Crystal record: Co4B3 (C2/c)

This crystal was derived from Ni4B3 (C2/c) by replacing Ni by Co.

Method
PBEsol: plane-wave DFT, gave the structure
SevenNet-0: machine-learned potential, relaxed for itself
r2SCAN: meta-GGA DFT, at the PBEsol geometry

Computing times, on virtual CPUs of a shared Intel Xeon (Granite Rapids) server
Method | k-points | One run
PBEsol | 9×9×4 | 2.1 min on 6 CPUs
r2SCAN | 9×9×4 | 3.2 min on 4 CPUs
SevenNet-0 | n/a | under 1 s on 1 CPU
One run is the wall time to compute the 14-atom cell from scratch, at fixed geometry with those k-points, plus any analysis of its bands, orbitals and charges, which differs between methods.

The density of states is a broadened average over interpolated bands, and can be 20% or more from the value at the Fermi level itself. The spins were started parallel, and another order may lie lower.

Properties
Formation energy (eV/atom): PBEsol gives −0.337, SevenNet-0 gives −0.344
Spin moment per atom (μB): PBEsol gives 0.14, r2SCAN gives 0.50
Volume per atom (Å³): PBEsol gives 8.03, SevenNet-0 gives 8.29
Bulk modulus (GPa): SevenNet-0 gives 279
Density of states within 0.4 eV of E_F (states/eV per atom): PBEsol gives 0.92, r2SCAN gives 0.75

It has no band gap in PBEsol, and the states at the Fermi level are mainly Co d.

Stability
At 0 K, SevenNet-0 finds no imaginary vibration in a supercell of 56 atoms.

Structure
The crystal is monoclinic (C2/c). Its primitive cell in POSCAR format:
Co4B3
1.0
3.1193 -2.4234 0.0377
3.1193 2.4234 0.0377
-1.4971 0 7.4197
B Co
6 8
Direct
0.687 0.8398 0.5591
0.8398 0.687 0.0591
0.1602 0.313 0.9409
0.0748 0.9252 0.25
0.313 0.1602 0.4409
0.9252 0.0748 0.75
0.3666 0.2267 0.7109
0.7733 0.6334 0.7891
0.7133 0.2017 0.0142
0.2267 0.3666 0.2109
0.2017 0.7133 0.5142
0.2867 0.7983 0.9858
0.7983 0.2867 0.4858
0.6334 0.7733 0.2891